Relaxed structures: Mg2Zn

Films of Mg2Zn with (001) faces were cut to different thicknesses. Each has the bulk's composition, and bare surfaces. Indices refer to the conventional cell of the ordered crystal (C2/c). On the hexagonal axes of the simpler crystal in which Mg and Zn aren't told apart, (001) is of the type {0001}. The in-plane lattice was held at the bulk's, and all atoms relaxed.

The (001) surface of Mg2Zn (C2/c), 5.0 Å film, relaxed in PBE (VASP):
6
Lattice="5.1864 -0.0026 0 -2.4814 4.5543 0 0 0 15.5438" pbc="T T F"
Mg 0.266 2.387 6.447
Mg 2.85 3.908 6.464
Zn 2.8 0.888 6.62
Zn 1.964 2.439 8.924
Mg 4.499 0.94 9.097
Mg -0.567 3.974 9.08

The (001) surface of Mg2Zn (C2/c), 7.5 Å film, relaxed in PBE (VASP):
9
Lattice="5.1864 -0.0026 0 -2.4814 4.5543 0 0 0 18.0328" pbc="T T F"
Mg 0.235 2.386 6.404
Mg 2.794 3.89 6.445
Zn 2.743 0.926 6.572
Mg 4.452 0.995 9.032
Zn 1.903 2.454 9.016
Mg -0.596 3.995 9.001
Zn 0.16 2.462 11.461
Mg 2.641 0.957 11.628
Mg 2.739 3.923 11.587

The (001) surface of Mg2Zn (C2/c), 10.0 Å film, relaxed in PBE (VASP):
12
Lattice="5.1864 -0.0026 0 -2.4814 4.5543 0 0 0 20.5218" pbc="T T F"
Mg 0.229 2.416 6.409
Mg 2.778 3.936 6.447
Zn 2.753 0.971 6.59
Mg 4.457 1.052 9.029
Zn 1.889 2.497 8.98
Mg -0.593 4.026 8.974
Mg 2.554 0.968 11.548
Zn 0.071 2.497 11.541
Mg 2.69 3.94 11.493
Zn -0.793 4.023 13.932
Mg 4.369 1.055 14.074
Mg 1.732 2.578 14.113

The (001) surface of Mg2Zn (C2/c), 12.4 Å film, relaxed in PBE (VASP):
15
Lattice="5.1864 -0.0026 0 -2.4814 4.5543 0 0 0 23.0109" pbc="T T F"
Mg 0.194 2.411 6.411
Mg 2.749 3.92 6.445
Zn 2.711 0.947 6.553
Mg 4.403 1.064 9.031
Zn 1.838 2.497 9.03
Mg -0.633 4.039 8.975
Mg 2.524 0.962 11.544
Zn 0.045 2.52 11.505
Mg 2.679 3.95 11.466
Mg 4.352 1.095 13.98
Mg 1.704 2.65 14.036
Zn -0.832 4.084 13.981
Zn 2.576 4.107 16.458
Mg 2.464 1.01 16.566
Mg -0.121 2.598 16.6
